Relaxed structures: Ti2W2Cu

One point defect at a time was put into Ti2W2Cu: Cu vacancy; W vacancy (site 2 of 2). The perfect cell has 25 atoms. Its lattice was held, and the atoms relaxed.

A neutral Cu vacancy in Ti2W2Cu (Cm), 25-atom cell, relaxed in PBEsol (VASP):
24
Lattice="-4.834 0 4.7594 4.9003 0 4.8269 0.0331 8.086 4.7931" pbc="T T T"
W -0.823 0 2.97
W -0.893 3.2 2.988
Ti 1.983 0 3.72
W -0.018 4.862 4.783
W 4.827 0 4.879
W -0.008 1.591 4.861
Ti -1.968 0 5.723
Ti 2.891 1.564 5.806
Ti -1.891 3.232 5.773
Ti 2.976 4.854 5.807
Cu -3.84 1.668 6.606
Cu 1.027 6.418 6.64
Cu 1.018 3.274 6.675
W -0.818 1.575 7.732
W -0.859 4.886 7.781
Ti 1.973 1.568 8.518
Ti -2.895 6.518 8.484
Ti -2.856 3.207 8.559
Ti 2.011 4.879 8.593
W 0.016 3.224 9.576
W 0.026 6.495 9.654
Ti 2.924 6.522 10.6
Cu 1.051 4.813 11.468
W -0.785 6.511 12.525

A neutral W vacancy (site 2 of 2) in Ti2W2Cu (Cm), 25-atom cell, relaxed in PBEsol (VASP):
24
Lattice="-4.834 0 4.7594 4.9003 0 4.8269 0.0331 8.086 4.7931" pbc="T T T"
Cu 0.879 1.494 1.963
W -0.884 3.337 2.928
Ti 1.916 3.198 3.824
Ti 1.891 0 3.876
W -0.123 1.611 4.709
W 0.023 4.88 4.809
Ti -1.913 0 5.833
Ti -1.923 3.176 5.751
Ti 3.111 1.531 5.893
Ti -1.756 6.555 5.86
Cu 0.949 0 6.58
Cu 1.057 3.129 6.596
Cu 0.912 6.592 6.756
W -0.851 4.749 7.721
W -0.875 1.608 7.763
W 3.992 6.478 7.797
Ti 2.063 1.561 8.529
Ti -2.804 6.525 8.496
Ti 1.95 4.888 8.617
W 0.139 0 9.499
W -0.09 6.475 9.502
W 0.057 3.206 9.603
Ti -1.89 4.91 10.544
Cu 1.09 4.957 11.389
